Computed properties of Cd3Mg4ZnS5Se3 (Cm)

This crystal was modelled from Cd3Zn5S5Se3 (Cm; itself made from ZnS by substitution) by replacing 80% of the Zn by Mg in an ordered pattern.

PBE: plane-wave DFT (VASP), gave the structure
HSE06@PBE: hybrid DFT (GPAW), at the PBE geometry
PET-MAD-S 1.6: machine-learned potential, relaxed for itself

Computing times, on virtual CPUs of a shared server
Method | k-points | One run
PBE (VASP) | 6×4×6 | not given
HSE06@PBE (GPAW) | 3×2×3 | 13 min on 6 CPUs
PET-MAD-S 1.6 | n/a | under 1 s on 1 CPU
One run is the wall time to compute the 16-atom cell from scratch, at fixed geometry with those k-points, plus any analysis of its bands, orbitals and charges, which differs between methods.

The formation energy's elemental references include the S8 molecule.

The crystal is monoclinic (Cm). Its primitive cell in fractional coordinates:
a, b, c = 4.15, 7.183, 14.118 Å; α, β, γ = 75.14°, 98.45°, 90°
S 0.7161 0.6085 0.4322
S 0.6012 0.0547 0.2025
S 0.2162 0.1299 0.4324
S 0.4716 0.8561 0.9431
S 0.3393 0.336 0.6786
Mg 0.9997 0.6776 0.9994
Mg 0.1257 0.2 0.2513
Mg 0.2464 0.4233 0.4929
Mg 0.8716 0.4459 0.7431
Zn 0.628 0.7088 0.2559
Se 0.0964 0.5793 0.1927
Se 0.843 0.815 0.6861
Se 0.9679 0.3702 0.9358
Cd 0.5061 0.152 0.0122
Cd 0.7446 0.9225 0.4891
Cd 0.3764 0.9702 0.7527

Property | Method and value
Band gap (eV) | PBE gives 1.76, HSE06@PBE gives 2.65
Formation energy (eV/atom) | PBE gives −1.003, PET-MAD-S 1.6 gives −1.217
Volume per atom (Å³) | PBE gives 25.13, PET-MAD-S 1.6 gives 24.52
Bulk modulus (GPa) | PET-MAD-S 1.6 gives 56
Harmonic-mean electron mass (m_e) | PBE gives 0.182

In PBE the gap is direct; the valence edge is mainly Se p.

At 0 K, PET-MAD-S 1.6 finds no imaginary vibration in a supercell of 32 atoms.